Computed properties of Ga4AlAs5 (Cm)

The starting structure is that of GaAs (F-43m), with 1/5 of the Ga replaced by Al in one ordered arrangement.

How was it computed?
The geometry is from PBE (GPAW, 350 eV cutoff) under symmetry constraints. Single-point runs followed with the hybrid HSE06@PBE (GPAW). Values from the machine-learned potential MACE-MPA-0 follow a separate relaxation.

Computing times, on virtual CPUs of a shared server
Method | k-points | One run
PBE (GPAW) | 7×7×7 | 3.6 min on 2 CPUs
HSE06@PBE (GPAW) | 4×4×4 | 5.7 min on 4 CPUs
MACE-MPA-0 | n/a | under 1 s on 1 CPU
One run is the wall time to compute the 10-atom cell from scratch, at fixed geometry with those k-points, plus any analysis of its bands, orbitals and charges, which differs between methods.

Where are the atoms?
{"space_group": "Cm (No. 8)", "abc_angstrom": [13.512, 4.077, 9.978], "angles": [90, 119.54, 90], "sites": [["Al", "2a", 0.3997, 0, 0.5996], ["Ga", "2a", 0.9997, 0, 0.9996], ["Ga", "2a", 0.8001, 0, 0.2004], ["Ga", "2a", 0.1999, 0, 0.7998], ["Ga", "2a", 0.6004, 0, 0.4002], ["As", "2a", 0.0002, 0, 0.25], ["As", "2a", 0.3998, 0, 0.8487], ["As", "2a", 0.8011, 0, 0.4517], ["As", "2a", 0.2001, 0, 0.0502], ["As", "2a", 0.599, 0, 0.6498]]}

What is known of its stability?
At 0 K, PBE finds no imaginary vibration at the zone centre.

What does the calculation predict?
Property | Method and value
Band gap (eV) | PBE gives 0.45, HSE06@PBE gives 1.08
Formation energy (eV/atom) | PBE gives −0.374, MACE-MPA-0 gives −0.380
Volume per atom (Å³) | PBE gives 23.91, MACE-MPA-0 gives 23.58
Bulk modulus (GPa) | MACE-MPA-0 gives 68

In PBE the gap is direct; the valence edge is mainly As p; the conduction edge is mainly As s and Ga s.

What has been measured?
The measured band gap is 1.701 eV at 293 K (Papatryfonos et al., 2021; on samples of about this composition whose sites are disordered), while HSE06@PBE gives 1.08 eV.